BiSb3S6 (Pm)

This crystal was derived from BiSb3Te6 (Pm; itself made from Sb2Te3 by substitution) by replacing Te by S.

Method
Structure relaxed by rVV10 in our DFT code. Also run on that structure: the hybrid HSE06+D3(BJ) (VASP).

Computing times, on virtual CPUs of a shared Intel Xeon server
Method | k-points | One run
rVV10 (our DFT code) | 4×6×3 | 82 s on 1 CPU
SCAN+rVV10 (VASP) | 4×6×3 | not given
PBE0-1/3 (our DFT code) | 2×4×2 | 3.1 min on 1 CPU
HSE06+D3(BJ) (VASP) | 2×4×2 | not given
One run is the wall time to compute the 10-atom cell from scratch, at fixed geometry with those k-points, plus any analysis of its bands, orbitals and charges, which differs between methods.

Spin-orbit coupling is left out of the properties listed below, though the crystal holds Bi and Sb. The formation energy's elemental references include the S8 molecule. The geometry comes from the rVV10 functional, which tends to make lattice constants too large, by up to about 3%.

Structure
The crystal is monoclinic (Pm). Its primitive cell in JSON:
{"lattice_angstrom": [[7.075, 0.0, -0.0064], [0.0, 3.9817, 0.0], [-2.3675, 0.0, 9.2166]], "species": ["Sb", "Sb", "Sb", "S", "S", "S", "S", "S", "S", "Bi"], "fractional": [[0.6209, 0.0, 0.8131], [0.4066, 0.0, 0.2104], [0.0982, 0.5, 0.7823], [0.7609, 0.0, 0.3593], [0.1978, 0.0, 0.6349], [0.9786, 0.0, 0.9956], [0.3008, 0.5, 0.3594], [0.7314, 0.5, 0.6507], [0.5149, 0.5, 0.9994], [0.8898, 0.5, 0.1949]]}

Properties
Property | Method and value
Band gap (eV) | rVV10 gives 0.43, HSE06+D3(BJ) gives 0.98
Formation energy (eV/atom) | rVV10 gives −0.396
Volume per atom (Å³) | rVV10 gives 25.96
Bulk modulus (GPa) | rVV10 gives 29

In rVV10 the gap is direct; the valence edge is mainly S p. PBE0-1/3 typically makes a semiconductor's gap 1.1 eV too wide. The hybrid PBE0-1/3 in our DFT code disagrees on the band gap, giving 1.97 eV. Local-orbital LDA in the program CP2K disagrees on the volume per atom, giving 23.26 Å³. r2SCAN+D3(BJ) in our DFT code has no result, as it relaxes the crystal to another structure. The hybrid HSE06+D3(BJ) in our DFT code has no result, as its relaxation didn't settle in 14 steps.

Experiment
A sample of this composition has been made, with a cell that fits Pnma (Kun et al., 2019).

Stability
At 0 K, rVV10 finds no imaginary vibration at the zone centre.